Relaxed structures from a DFT study of Mo on Si's site in HfSiO4 (I41/amd)

They can include metastable forms and reference structures, such as a clean host or a free molecule. Learned potentials proposed many of the starting structures, and made any amorphous part.

A periodic cell (Hf42MoO168Si41, charge -3, atomic moments summing to 2.6 μB), relaxed in r2SCAN:
252
Lattice="-13.1625 0 5.9708 -6.5812 -13.1625 0 3.2906 3.2906 14.927" pbc="T T T"
O -4.506 -8.177 0.361
Si -3.282 -4.918 0.747
O -6.584 -12.697 0.985
O -9.865 -12.733 1.835
O -3.238 -6.122 1.834
O -3.293 -3.699 1.822
Mo -6.595 -10.843 2.235
Si -6.579 -4.888 2.243
Hf -3.276 -1.623 2.245
O -7.893 -7.872 2.73
O -5.276 -7.881 2.729
O -5.356 -1.639 2.662
O -1.224 -1.607 2.671
O -11.95 -11.511 3.337
O -7.8 -4.93 3.315
O -5.358 -4.927 3.313
O -7.857 -11.61 3.571
Si -6.587 -8.476 3.617
Hf -9.877 -4.946 3.737
Hf -3.282 -4.939 3.73
Si -6.572 -1.667 3.744
Hf -9.823 -11.523 3.8
O -9.872 -2.873 4.147
O -9.855 -9.426 4.161
O -9.959 -6.987 4.187
O -3.207 -6.984 4.183
O -3.28 -2.871 4.155
O -3.322 -0.442 4.171
O -13.169 -9.447 4.82
O -6.584 -7.113 4.817
O -13.164 -7.014 4.822
O -6.576 -2.888 4.813
O -6.582 -0.444 4.821
O -0.001 -0.486 4.887
O -6.589 -9.462 4.964
Hf -13.173 -11.524 5.236
Si -9.892 -8.216 5.242
Hf -6.582 -5.064 5.194
Si -9.87 -1.653 5.222
Si -3.297 -1.659 5.237
Hf -6.591 -11.556 5.262
Hf -13.158 -4.923 5.253
O -17.636 -11.559 5.568
O -8.657 -4.957 5.637
O -4.504 -4.96 5.631
O -2.062 -4.92 5.647
O -15.234 -11.505 5.67
O -11.119 -11.514 5.68
O -11.087 -4.922 5.65
O -8.686 -11.532 5.767
O -15.242 -8.241 6.296
O -11.11 -8.246 6.323
O -8.693 -8.218 6.339
O -4.479 -8.221 6.333
O -4.512 -1.66 6.317
O -2.085 -1.656 6.323
O -11.078 -1.643 6.302
O -8.655 -1.648 6.301
Si -16.488 -11.518 6.721
Hf -13.178 -8.229 6.727
Hf -6.586 -8.24 6.683
Si -9.868 -4.933 6.722
Si -3.29 -4.946 6.71
Hf -6.591 -1.673 6.71
Hf -13.163 -1.473 6.706
Si -9.923 -11.521 6.779
O -13.17 -10.304 7.147
O -13.165 -6.155 7.145
O -6.596 -6.161 7.119
O -13.164 -3.71 7.13
O -6.596 -3.73 7.125
O -6.59 0.416 7.144
O -6.595 -10.304 7.204
O -0.008 0.396 7.181
O -16.546 -10.295 7.801
O -3.277 -6.157 7.792
O -9.884 -6.147 7.806
O -9.861 -3.716 7.8
O -3.303 -3.727 7.785
O -9.884 0.429 7.803
O -3.349 0.42 7.85
O -9.923 -10.305 7.856
Si -13.182 -11.527 8.22
Hf -16.476 -8.2 8.219
Hf -9.874 -8.228 8.221
Hf -3.293 -8.239 8.216
Si -13.16 -4.914 8.204
Si -6.594 -4.945 8.194
Hf -9.889 -1.629 8.21
Hf -3.3 -1.648 8.218
Si -0.01 1.628 8.237
O -14.379 -8.232 8.624
O -11.947 -8.224 8.639
O -7.815 -8.21 8.637
O -5.361 -8.226 8.635
O -7.81 -1.653 8.621
O -5.376 -1.66 8.628
O -1.219 -1.66 8.631
O -11.94 -1.61 8.639
O -14.389 -11.514 9.301
O -11.963 -11.525 9.308
O -5.372 -4.954 9.26
O -14.369 -4.926 9.297
O -11.942 -4.939 9.291
O -7.802 -4.949 9.287
O -1.232 1.61 9.316
O 1.216 1.619 9.305
O -18.488 -11.601 9.531
Si -13.169 -8.228 9.707
Si -6.587 -8.236 9.698
Hf -9.872 -4.937 9.705
Hf -3.289 -4.926 9.68
Si -6.596 -1.652 9.699
Si 0.001 -1.653 9.705
Si -13.163 -1.629 9.707
Hf -3.305 1.642 9.734
Hf -16.52 -11.525 9.758
O -16.477 -9.428 10.127
O -9.869 -9.446 10.145
O -9.871 -7.01 10.13
O -3.287 -7.011 10.122
O -9.882 -2.874 10.125
O -3.29 -2.84 10.068
O -9.848 -0.445 10.134
O -3.296 -0.428 10.147
O -6.633 -9.466 10.76
O -13.163 -9.443 10.789
O -13.165 -7.012 10.786
O -6.569 -7.02 10.786
O -13.158 -2.879 10.762
O -6.61 -2.867 10.778
O -6.582 -0.44 10.785
O -0.011 -0.443 10.791
Si -3.289 -8.254 11.179
Si -16.442 -8.217 11.207
Si -9.864 -8.225 11.212
Hf -13.158 -4.934 11.186
Hf -6.565 -4.942 11.186
Si -9.87 -1.66 11.205
Si -3.29 -1.667 11.193
Hf -6.593 1.641 11.188
Hf -0.003 1.637 11.197
O -4.516 -4.788 11.516
O -2.066 -4.798 11.52
O -15.216 -11.528 11.637
O -11.082 -4.943 11.614
O -8.649 -4.943 11.613
O -4.513 1.639 11.622
O -2.081 1.63 11.623
O -17.655 -11.546 11.723
O -4.553 -8.434 12.177
O -15.22 -8.248 12.285
O -11.083 -8.227 12.285
O -8.651 -8.224 12.295
O -11.078 -1.66 12.294
O -8.652 -1.662 12.284
O -4.506 -1.692 12.273
O -2.075 -1.692 12.275
Si -3.293 -4.966 12.599
Hf -13.157 -8.232 12.694
Hf -6.562 -8.24 12.686
Si -9.863 -4.945 12.692
Hf -13.162 -1.653 12.689
Hf -6.582 -1.659 12.688
Hf 0.009 -1.658 12.691
Si -9.835 1.627 12.73
Si -3.295 1.626 12.702
O -13.145 -10.306 13.106
O -6.604 -10.321 13.087
O -3.308 -6.445 13.103
O -13.144 -6.159 13.094
O -6.541 -6.148 13.094
O -13.142 -3.727 13.094
O -6.582 -3.721 13.106
O -6.57 0.416 13.103
O -0.001 0.418 13.106
O -16.408 -10.315 13.792
O -9.87 -10.312 13.774
O -9.867 -6.162 13.772
O -3.291 -3.841 13.777
O -9.865 -3.731 13.773
O -9.823 0.409 13.806
O -3.291 0.401 13.765
Hf -3.288 -8.284 14.068
Hf -9.855 -8.232 14.196
Si -13.143 -4.944 14.172
Si -6.558 -4.939 14.19
Hf -9.869 -1.661 14.194
Hf -3.287 -1.693 14.169
Si -6.564 1.636 14.179
Si -0.002 1.64 14.182
O -5.396 -8.257 14.528
O -14.364 -8.228 14.595
O -11.933 -8.218 14.595
O -7.801 -8.214 14.631
O -11.94 -1.658 14.605
O -5.365 -1.652 14.591
O -7.794 -1.648 14.591
O -1.211 -1.642 14.594
O -14.368 -4.943 15.23
O -7.796 -4.956 15.251
O -11.934 -4.944 15.259
O -5.365 -4.902 15.287
O -7.776 1.637 15.259
O -5.347 1.635 15.255
O -1.221 1.651 15.257
O 1.208 1.651 15.257
O -3.265 -6.762 15.406
Si -13.149 -8.231 15.675
Si -6.546 -8.226 15.682
Hf -9.859 -4.95 15.684
Si -6.581 -1.642 15.673
Hf -9.86 1.635 15.674
Hf -3.28 1.651 15.683
Hf -3.292 -4.844 15.876
O -16.447 -9.453 16.036
O -3.288 -2.75 16.034
O -9.872 -9.44 16.1
O -9.878 -7.015 16.101
O -9.862 -2.881 16.092
O -9.867 -0.458 16.091
O -3.286 -0.376 16.104
O -13.106 -9.461 16.731
O -6.564 -0.423 16.746
O -13.166 -7.015 16.753
O -6.495 -7.005 16.763
O -13.144 -2.87 16.751
O -6.63 -2.843 16.759
Si -9.867 -8.228 17.188
Hf -13.176 -4.938 17.162
Hf -6.562 -4.914 17.179
Si -9.868 -1.667 17.177
Hf -6.565 1.642 17.162
O -8.646 1.593 17.544
O -11.093 -4.943 17.589
O -8.664 -4.945 17.583
O -11.087 1.592 17.55
O -4.496 1.641 17.586
O -15.186 -8.422 18.148
O -11.094 -1.674 18.241
O -11.093 -8.231 18.259
O -8.653 -1.656 18.251
Si -9.865 1.569 18.622
Hf -13.174 -8.24 18.662
Si -9.876 -4.938 18.669
O -13.206 -6.147 19.069
O -13.162 -3.721 19.075
O -6.555 2.841 19.056
O -9.87 0.369 19.698
O -9.861 2.787 19.66
Si -13.188 -4.935 20.161
O -11.948 -1.641 20.558

A periodic cell (Hf42MoO168Si41, charge -1, atomic moments summing to 2.6 μB), relaxed in r2SCAN:
252
Lattice="-13.1625 0 5.9708 -6.5812 -13.1625 0 3.2906 3.2906 14.927" pbc="T T T"
O -4.501 -8.203 0.31
Si -3.288 -4.936 0.745
O -6.576 -12.797 0.815
O -6.576 -10.234 0.809
O -9.828 -12.733 1.84
O -3.293 -6.154 1.823
O -3.285 -3.717 1.823
Mo -6.596 -11.512 2.238
Si -6.578 -4.935 2.233
Hf -3.273 -1.633 2.242
O -7.795 -8.273 2.639
O -5.368 -8.269 2.638
O -1.212 -1.6 2.64
O -5.353 -1.64 2.656
O -11.958 -11.518 3.332
O -7.794 -4.935 3.314
O -5.362 -4.931 3.312
O -7.87 -11.519 3.669
Si -6.581 -8.25 3.724
Hf -9.867 -4.943 3.728
Hf -3.29 -4.934 3.721
Si -6.57 -1.644 3.734
Hf -9.876 -11.517 3.824
O -3.304 -7.005 4.144
O -9.856 -2.87 4.136
O -3.278 -2.864 4.147
O -9.894 -9.437 4.17
O -9.859 -7.01 4.15
O -3.312 -0.435 4.167
O -13.167 -9.449 4.817
O -13.16 -7.021 4.812
O -6.581 -7.004 4.781
O -6.576 -2.863 4.808
O -6.582 -0.431 4.818
O -6.583 -9.413 4.867
O 0 -0.458 4.868
Hf -13.183 -11.52 5.234
Si -9.878 -8.219 5.239
Hf -13.161 -4.955 5.23
Hf -6.583 -4.94 5.212
Si -9.862 -1.65 5.212
Si -3.294 -1.653 5.235
Hf -6.588 -11.516 5.332
O -17.644 -11.518 5.577
O -11.086 -4.941 5.635
O -8.656 -4.934 5.636
O -4.509 -4.931 5.628
O -2.073 -4.932 5.628
O -15.239 -11.518 5.666
O -11.127 -11.514 5.679
O -8.692 -11.512 5.802
O -15.236 -8.238 6.301
O -11.096 -8.216 6.316
O -8.668 -8.22 6.324
O -4.501 -8.223 6.316
O -11.08 -1.667 6.281
O -4.513 -1.654 6.312
O -8.653 -1.634 6.3
O -2.084 -1.647 6.321
Hf -13.158 -1.641 6.636
Si -16.485 -11.516 6.723
Hf -13.168 -8.234 6.724
Hf -6.585 -8.225 6.714
Si -9.873 -4.93 6.716
Si -3.291 -4.932 6.704
Hf -6.586 -1.645 6.72
Si -9.938 -11.51 6.791
O -13.171 -10.3 7.145
O -13.166 -6.164 7.132
O -6.59 -6.15 7.113
O -13.161 -3.733 7.123
O -6.593 -3.718 7.121
O -6.589 0.427 7.145
O -6.591 -10.284 7.185
O -0.007 0.415 7.185
O -16.506 -10.301 7.806
O -9.876 -6.143 7.8
O -3.288 -6.147 7.78
O -9.875 -3.712 7.794
O -3.295 -3.716 7.786
O -9.924 0.433 7.808
O -9.945 -10.289 7.86
O -3.364 0.43 7.857
Si -13.176 -11.518 8.224
Hf -16.469 -8.238 8.206
Hf -9.878 -8.217 8.226
Hf -3.288 -8.224 8.206
Si -13.164 -4.94 8.204
Si -6.591 -4.936 8.195
Hf -9.886 -1.629 8.207
Hf -3.296 -1.638 8.22
Si -0.007 1.647 8.24
O -14.389 -8.23 8.625
O -11.954 -8.22 8.633
O -7.804 -8.218 8.63
O -5.364 -8.219 8.626
O -11.948 -1.601 8.61
O -7.808 -1.642 8.622
O -5.375 -1.649 8.625
O -1.219 -1.65 8.626
O -14.385 -11.516 9.301
O -11.962 -11.514 9.312
O -14.38 -4.943 9.283
O -11.947 -4.942 9.285
O -7.804 -4.934 9.28
O -5.371 -4.939 9.263
O -1.227 1.646 9.312
O 1.223 1.647 9.295
O -18.472 -11.517 9.632
Hf -9.886 -11.509 9.734
Si -13.174 -8.225 9.706
Si -6.583 -8.224 9.702
Hf -9.876 -4.928 9.698
Hf -3.29 -4.919 9.666
Si -13.161 -1.62 9.696
Si -6.593 -1.642 9.702
Si 0.001 -1.646 9.699
Hf -16.467 -11.516 9.784
O -16.438 -9.436 10.134
O -9.867 -9.432 10.142
O -9.873 -7.001 10.123
O -3.289 -6.997 10.09
O -9.885 -2.862 10.117
O -3.293 -2.842 10.097
O -9.854 -0.434 10.135
O -3.289 -0.418 10.135
O -13.165 -9.438 10.79
O -6.586 -9.444 10.778
O -13.171 -7.007 10.782
O -6.587 -7.004 10.775
O -13.162 -2.867 10.752
O -6.595 -2.86 10.777
O -6.584 -0.43 10.786
O -0.003 -0.432 10.78
Si -16.452 -8.216 11.201
Si -9.869 -8.212 11.21
Si -3.292 -8.218 11.162
Hf -13.161 -4.929 11.183
Hf -6.584 -4.933 11.18
Si -9.87 -1.652 11.205
Si -3.289 -1.641 11.197
Hf -6.577 1.646 11.194
Hf 0.002 1.643 11.196
O -4.512 -4.864 11.544
O -2.067 -4.864 11.545
O -15.207 -11.52 11.64
O -11.089 -4.936 11.607
O -8.659 -4.933 11.602
O -2.073 1.65 11.622
O -4.504 1.653 11.622
O -17.644 -11.521 11.764
O -4.522 -8.218 12.22
O -15.233 -8.215 12.278
O -11.087 -8.215 12.283
O -8.655 -8.214 12.291
O -11.079 -1.651 12.291
O -8.651 -1.655 12.283
O -4.507 -1.643 12.272
O -2.071 -1.646 12.272
Si -3.29 -4.875 12.613
Hf -13.16 -8.223 12.69
Hf -6.581 -8.224 12.691
Si -9.871 -4.939 12.685
Hf -13.162 -1.645 12.685
Hf -6.58 -1.648 12.687
Hf 0.003 -1.648 12.683
Si -9.815 1.641 12.75
Si -3.285 1.652 12.7
O -13.144 -10.299 13.105
O -6.579 -10.308 13.089
O -13.151 -6.151 13.092
O -6.583 -6.144 13.083
O -13.155 -3.719 13.085
O -6.587 -3.718 13.091
O -6.565 0.426 13.104
O -0.004 0.423 13.096
O -3.29 -6.12 13.603
O -3.29 -3.687 13.729
O -16.382 -10.298 13.811
O -9.866 -10.294 13.777
O -9.869 -6.154 13.768
O -9.866 -3.728 13.768
O -9.801 0.418 13.816
O -3.283 0.434 13.773
Hf -3.291 -8.226 14.072
Hf -9.864 -8.224 14.195
Si -13.152 -4.933 14.167
Si -6.587 -4.934 14.17
Hf -9.865 -1.659 14.192
Hf -3.286 -1.636 14.185
Si -6.559 1.645 14.18
Si -0.001 1.642 14.173
O -5.393 -8.227 14.54
O -14.372 -8.219 14.591
O -11.941 -8.225 14.595
O -7.802 -8.226 14.625
O -11.941 -1.653 14.597
O -7.788 -1.663 14.596
O -5.359 -1.649 14.591
O -1.212 -1.64 14.59
O -14.373 -4.932 15.234
O -5.369 -4.917 15.239
O 1.216 1.623 15.242
O -7.797 -4.952 15.257
O -11.939 -4.933 15.252
O -7.768 1.643 15.262
O -5.343 1.642 15.26
O -1.212 1.657 15.259
Hf -3.29 -4.939 15.584
Si -13.158 -8.226 15.672
Si -6.557 -8.228 15.683
Hf -9.864 -4.946 15.675
Si -6.571 -1.659 15.673
Hf -9.853 1.627 15.674
Hf -3.277 1.65 15.684
O -16.454 -9.448 16.079
O -9.875 -9.443 16.098
O -9.877 -7.013 16.095
O -9.864 -2.883 16.088
O -3.288 -2.851 16.076
O -9.868 -0.459 16.087
O -3.284 -0.42 16.089
O -13.155 -9.447 16.745
O -13.157 -7.005 16.743
O -13.154 -2.861 16.748
O -6.567 -0.441 16.75
O -6.537 -7.015 16.768
O -6.571 -2.874 16.754
Si -9.875 -8.228 17.179
Hf -6.566 -4.954 17.17
Hf -13.156 -4.933 17.151
Si -9.867 -1.669 17.169
Hf -6.565 1.638 17.154
O -11.088 1.571 17.536
O -8.641 1.571 17.531
O -11.081 -4.941 17.577
O -8.647 -4.948 17.582
O -4.493 1.644 17.58
O -15.223 -8.22 18.188
O -11.085 -1.665 18.245
O -8.649 -1.668 18.244
O -11.097 -8.227 18.254
Si -9.864 1.581 18.599
Hf -13.166 -8.227 18.658
Si -9.866 -4.947 18.659
O -13.16 -6.144 19.053
O -13.151 -3.716 19.061
O -6.576 2.851 19.053
O -9.866 2.83 19.583
O -9.865 0.39 19.708
Si -13.155 -4.934 20.139
O -11.945 -1.652 20.562

A periodic cell (Hf42MoO168Si41, charge +1, atomic moments summing to 0.9 μB), relaxed in r2SCAN:
252
Lattice="-13.1625 0 5.9708 -6.5812 -13.1625 0 3.2906 3.2906 14.927" pbc="T T T"
O -4.509 -8.198 0.323
Si -3.288 -4.936 0.744
O -6.717 -12.824 1.015
O -6.455 -10.21 1.011
O -9.861 -12.734 1.825
O -3.291 -6.151 1.825
O -3.287 -3.72 1.826
Mo -6.584 -11.516 2.238
Si -6.579 -4.906 2.244
Hf -3.291 -1.649 2.241
O -7.788 -8.257 2.633
O -5.365 -8.236 2.652
O -5.362 -1.637 2.655
O -1.215 -1.636 2.654
O -11.982 -11.518 3.323
O -7.795 -4.928 3.32
O -5.363 -4.926 3.319
O -7.888 -11.649 3.466
Si -6.584 -8.232 3.732
Hf -9.87 -4.939 3.731
Hf -3.29 -4.934 3.732
Si -6.579 -1.642 3.735
Hf -9.969 -11.521 3.779
O -9.861 -7.019 4.141
O -3.296 -7.01 4.143
O -9.866 -2.866 4.144
O -3.285 -2.859 4.144
O -9.877 -9.451 4.157
O -3.316 -0.427 4.155
O -13.17 -9.458 4.812
O -6.617 -9.46 4.81
O -13.162 -7.029 4.808
O -6.587 -7.016 4.809
O -6.58 -2.859 4.813
O -6.584 -0.426 4.816
O 0.035 -0.412 4.811
Hf -13.194 -11.523 5.239
Si -9.873 -8.228 5.231
Hf -13.162 -4.974 5.214
Hf -6.582 -4.932 5.223
Si -9.87 -1.646 5.219
Si -3.292 -1.648 5.23
Hf -6.582 -11.518 5.347
O -17.697 -11.552 5.639
O -15.257 -11.524 5.643
O -11.09 -4.945 5.635
O -8.657 -4.938 5.636
O -4.509 -4.933 5.634
O -2.074 -4.931 5.633
O -11.111 -11.516 5.657
O -8.671 -11.506 5.692
O -15.239 -8.235 6.303
O -11.092 -8.228 6.306
O -8.658 -8.227 6.312
O -4.514 -8.237 6.298
O -11.093 -1.651 6.294
O -8.661 -1.634 6.308
O -4.506 -1.65 6.311
O -2.068 -1.634 6.301
Si -16.473 -11.519 6.72
Si -9.895 -11.512 6.747
Hf -13.165 -8.239 6.719
Hf -6.588 -8.213 6.723
Si -9.874 -4.937 6.716
Si -3.291 -4.932 6.711
Hf -13.163 -1.746 6.673
Hf -6.581 -1.65 6.72
O -13.165 -10.307 7.135
O -13.165 -6.175 7.129
O -6.585 -6.151 7.125
O -13.162 -3.756 7.129
O -6.587 -3.72 7.126
O -6.583 0.426 7.136
O -6.579 -10.302 7.157
O 0.001 0.431 7.157
O -16.473 -10.3 7.796
O -9.892 -10.294 7.819
O -9.874 -6.15 7.799
O -3.294 -6.149 7.787
O -9.88 -3.717 7.793
O -3.289 -3.716 7.792
O -9.91 0.439 7.817
O -3.308 0.43 7.815
Si -13.139 -11.522 8.213
Hf -16.451 -8.222 8.209
Hf -9.876 -8.221 8.218
Hf -3.29 -8.224 8.198
Si -13.163 -4.968 8.215
Si -6.586 -4.934 8.207
Hf -9.87 -1.647 8.21
Hf -3.291 -1.642 8.214
Si 0.006 1.646 8.243
O -14.381 -8.235 8.624
O -11.949 -8.232 8.627
O -7.798 -8.225 8.623
O -5.366 -8.225 8.619
O -11.956 -1.618 8.604
O -7.801 -1.64 8.625
O -5.367 -1.645 8.623
O -1.212 -1.645 8.619
O -14.352 -11.519 9.295
O -11.933 -11.517 9.298
O -14.38 -4.948 9.29
O -11.947 -4.948 9.29
O -7.801 -4.933 9.286
O -5.368 -4.934 9.28
O -1.215 1.647 9.306
O 1.229 1.645 9.3
O -18.442 -11.385 9.437
Hf -9.866 -11.511 9.716
Si -13.165 -8.232 9.705
Si -6.581 -8.226 9.702
Hf -9.872 -4.934 9.702
Hf -3.292 -4.923 9.685
Si -13.159 -1.641 9.704
Si -6.582 -1.641 9.704
Si 0.003 -1.645 9.702
Hf -16.36 -11.514 9.751
O -16.429 -9.444 10.124
O -9.868 -9.437 10.125
O -9.874 -7.005 10.117
O -3.295 -7.001 10.096
O -9.882 -2.855 10.111
O -3.289 -2.851 10.108
O -9.866 -0.423 10.127
O -3.284 -0.421 10.119
O -13.162 -9.447 10.787
O -6.581 -9.442 10.784
O -13.167 -7.014 10.783
O -6.583 -7.009 10.78
O -13.157 -2.857 10.781
O -6.584 -2.858 10.782
O -6.578 -0.424 10.784
O 0.004 -0.429 10.781
Si -16.453 -8.223 11.196
Si -9.875 -8.219 11.199
Si -3.297 -8.223 11.157
Hf -13.162 -4.941 11.194
Hf -6.584 -4.93 11.187
Si -9.87 -1.646 11.201
Si -3.288 -1.639 11.193
Hf -6.55 1.645 11.21
Hf 0.008 1.643 11.204
O -15.213 -11.52 11.624
O -11.089 -4.933 11.607
O -8.657 -4.932 11.604
O -4.511 -4.906 11.583
O -2.073 -4.911 11.586
O 2.081 1.62 11.597
O -4.492 1.654 11.615
O -2.063 1.657 11.617
O -17.653 -11.529 11.663
O -4.511 -8.225 12.245
O -15.24 -8.22 12.279
O -11.089 -8.221 12.279
O -8.657 -8.219 12.278
O -11.085 -1.645 12.282
O -8.652 -1.648 12.277
O -4.503 -1.635 12.273
O -2.071 -1.637 12.273
Hf -13.163 -8.225 12.689
Hf -6.598 -8.22 12.68
Si -9.871 -4.935 12.685
Si -3.293 -4.908 12.656
Hf -13.156 -1.66 12.695
Hf -6.578 -1.646 12.688
Hf 0.002 -1.647 12.683
Si -9.845 1.64 12.714
Si -3.276 1.66 12.694
O -13.148 -10.3 13.104
O -6.565 -10.295 13.107
O -13.16 -6.151 13.096
O -6.579 -6.15 13.092
O -13.16 -3.721 13.097
O -6.581 -3.718 13.097
O -6.565 0.43 13.103
O 0 0.43 13.096
O -3.301 -6.135 13.708
O -3.29 -3.696 13.75
O -16.428 -10.301 13.78
O -9.863 -10.288 13.772
O -9.869 -6.151 13.766
O -9.868 -3.722 13.768
O -9.841 0.422 13.787
O -3.281 0.443 13.769
Hf -3.299 -8.225 14.056
Hf -9.877 -8.219 14.182
Si -13.16 -4.938 14.177
Si -6.581 -4.936 14.174
Hf -9.864 -1.654 14.186
Hf -3.287 -1.612 14.169
Si -6.567 1.646 14.183
Si 0.003 1.643 14.179
O -14.381 -8.225 14.59
O -11.948 -8.223 14.595
O -7.794 -8.22 14.596
O -5.35 -8.192 14.594
O -7.79 -1.651 14.593
O -11.943 -1.648 14.593
O -5.356 -1.643 14.593
O -1.214 -1.641 14.59
O -5.358 -4.931 15.248
O -14.378 -4.935 15.252
O -11.945 -4.937 15.257
O -7.79 -4.947 15.262
O -7.783 1.642 15.26
O -5.353 1.647 15.264
O 1.222 1.616 15.254
O -1.211 1.653 15.261
Hf -3.288 -4.837 15.625
Si -13.167 -8.226 15.67
Si -6.578 -8.225 15.673
Hf -9.871 -4.937 15.668
Si -6.573 -1.649 15.672
Hf -9.854 1.632 15.674
Hf -3.284 1.658 15.677
O -16.454 -9.449 16.074
O -9.881 -9.438 16.088
O -9.881 -7.008 16.087
O -9.867 -2.873 16.085
O -3.288 -2.827 16.084
O -9.868 -0.443 16.088
O -3.287 -0.407 16.087
O -13.168 -9.442 16.751
O -13.17 -7.011 16.752
O -6.553 -7.021 16.772
O -13.162 -2.861 16.751
O -6.57 -2.868 16.75
O -6.575 -0.435 16.754
Si -9.901 -8.223 17.163
Hf -13.162 -4.934 17.158
Hf -6.582 -4.937 17.166
Si -9.868 -1.659 17.165
Hf -6.57 1.64 17.161
O -8.652 -4.952 17.58
O -11.089 -4.946 17.576
O -8.645 1.616 17.561
O -4.503 1.651 17.582
O -15.246 -8.223 18.216
O -11.11 -8.227 18.248
O -11.084 -1.661 18.245
O -8.652 -1.665 18.244
Hf -13.167 -8.231 18.649
Si -9.861 1.617 18.636
Si -9.873 -4.953 18.655
O -13.178 -6.159 19.075
O -13.156 -3.722 19.062
O -6.585 2.86 19.065
O -9.864 0.402 19.724
O -9.859 2.845 19.685
Si -13.161 -4.934 20.145
O -11.943 -1.65 20.562
